Computed properties of Mg5S3Se2 (R3m)

This crystal was derived from Zn5S3Se2 (R3m; itself made from ZnS by substitution) by replacing Zn by Mg.

Structure relaxed by PBEsol in the program VASP. Relaxed separately: the machine-learned potential PET-MAD-S 1.6+D3(BJ).

Computing times, on virtual CPUs of a shared server
Method | k-points | One run
PBEsol (VASP) | 7×7×7 | 3.2 min on 1 CPU
PET-MAD-S 1.6+D3(BJ) | n/a | 1.2 s on 1 CPU
One run is the wall time to compute the 10-atom cell from scratch, at fixed geometry with those k-points, plus any analysis of its bands, orbitals and charges, which differs between methods.

The formation energy's elemental references include the S8 molecule.

The crystal is trigonal, R3m (No. 160, hexagonal axes), with a = 4.081 Å, c = 49.768 Å. Its sites are S 3a (0, 0, 0.6805), 3a (0, 0, 0.2188), 3a (0, 0, 0.9499); Mg 3a (0, 0, 0.7296), 3a (0, 0, 0.1334), 3a (0, 0, 0.5370), 3a (0, 0, 0.2680), 3a (0, 0, 0.9991); Se 3a (0, 0, 0.0817), 3a (0, 0, 0.4853).

Property | PBEsol | PET-MAD-S 1.6+D3(BJ)
Band gap (eV) | 2.61 | n/a
Formation energy (eV/atom) | −1.328 | −1.614
Volume per atom (Å³) | 23.92 | 23.72
Bulk modulus (GPa) | n/a | 55
Harmonic-mean electron mass (m_e) | 0.227 | n/a
Harmonic-mean hole mass (m_e) | 0.71 | n/a

In PBEsol the gap is direct; the valence edge is mainly Se p; the conduction edge is mainly S s, Mg s and Se s. Local-orbital PBEsol in the program CP2K has no result, as it failed a test of convergence.

At 0 K, PET-MAD-S 1.6+D3(BJ) finds no imaginary vibration in a supercell of 40 atoms.